KAgMnCl6 (P312)

KAgMnCl6 was built from KLiMnCl6 (P312) by replacing Li by Ag.

Method
r2SCAN: meta-GGA DFT (our DFT code), gave the structure
HSE06: hybrid DFT (our DFT code), relaxed for itself
PBEsol: plane-wave DFT (our DFT code), relaxed for itself

Computing times, on virtual CPUs of a shared AMD EPYC server
Method | k-points | One run
r2SCAN (our DFT code) | 4×4×4 | 90 s on 1 CPU
r2SCAN (GPAW) | 4×4×4 | not given
PBEsol (our DFT code) | 4×4×4 | 56 s on 1 CPU
r2SCAN+rVV10 (our DFT code) | 4×4×4 | 50 s on 1 CPU
SCAN+rVV10 (VASP) | 4×4×4 | not given
HISS (our DFT code) | 3×3×3 | 93 s on 2 CPUs
HSE06 (our DFT code) | 3×3×3 | 96 s on 2 CPUs
HSE06 (VASP) | 3×3×3 | not given
PBEsol+DMFT (w2dynamics) | 6×6×6 | not given
One run is the wall time to compute the 9-atom cell from scratch, at fixed geometry with those k-points, plus any analysis of its bands, orbitals and charges, which differs between methods. Semilocal runs correct the energies, forces and stresses of HISS (our DFT code), HSE06 (our DFT code) and HSE06 (VASP) for a coarse k-mesh, and a single run's time leaves them out. DMFT's k-points and times are for primitive cells, which can have fewer atoms, and one run covers its bands and all the iterations of its loop.

The formation energy's elemental references include antiferromagnetic fcc Mn. The HSE06 k-mesh is coarse, which can put its gap about 0.1 eV off. Bulk KAgMnCl6 was computed with parallel spins. At its relaxed geometry under PBEsol, the lower of two antiparallel starts ends within 15 meV per magnetic atom, so the true order is left open.

Structure
The crystal is trigonal (P312). Its primitive cell in POSCAR format:
KAgMnCl6
1.0
6.6856 0 0
-3.3428 5.7899 0
0 0 6.5034
Ag Cl K Mn
1 6 1 1
Direct
0.3333 0.6667 0.5
0.395 0.0479 0.7046
0.9521 0.3472 0.7046
0.6528 0.605 0.7046
0.9521 0.605 0.2954
0.6528 0.0479 0.2954
0.395 0.3472 0.2954
0 0 0
0.6667 0.3333 0.5

K has 6 Cl at 3.15 Å; Mn has 6 Cl at 2.29 Å; Ag has 6 Cl at 2.72 Å.

Stability
At 0 K, PBEsol finds no imaginary vibration at the zone centre.

Properties
Property | r2SCAN | HSE06 | PBEsol
Band gap (eV) | 0.58 | 1.51 | 0.67
Formation energy (eV/atom) | −1.281 | −1.109 | −1.062
Spin moment per atom (μB) | 0.33 | 0.33 | 0.33
Volume per atom (Å³) | 27.97 | 29.08 | 27.20
Bulk modulus (GPa) | n/a | n/a | 16
Harmonic-mean electron mass (m_e) | n/a | 4.610 | n/a

In r2SCAN the valence edge is mainly Cl p and Ag d; the conduction edge is mainly Cl p and Mn d. Dynamical mean-field theory (PBEsol+DMFT in w2dynamics; U = 6.8 eV and J = 0.76 eV on Mn d; a static U of 4 eV on Cl p) describes the paramagnet at 600 K. Such results depend on U and J, and a gap is typically 0.6 eV off. The paramagnet is an insulator, whose states are 1% Mn d just below the gap and 48% just above. It has a gap of about 1.0 eV and unscreened d moments of up to 3.2 μB.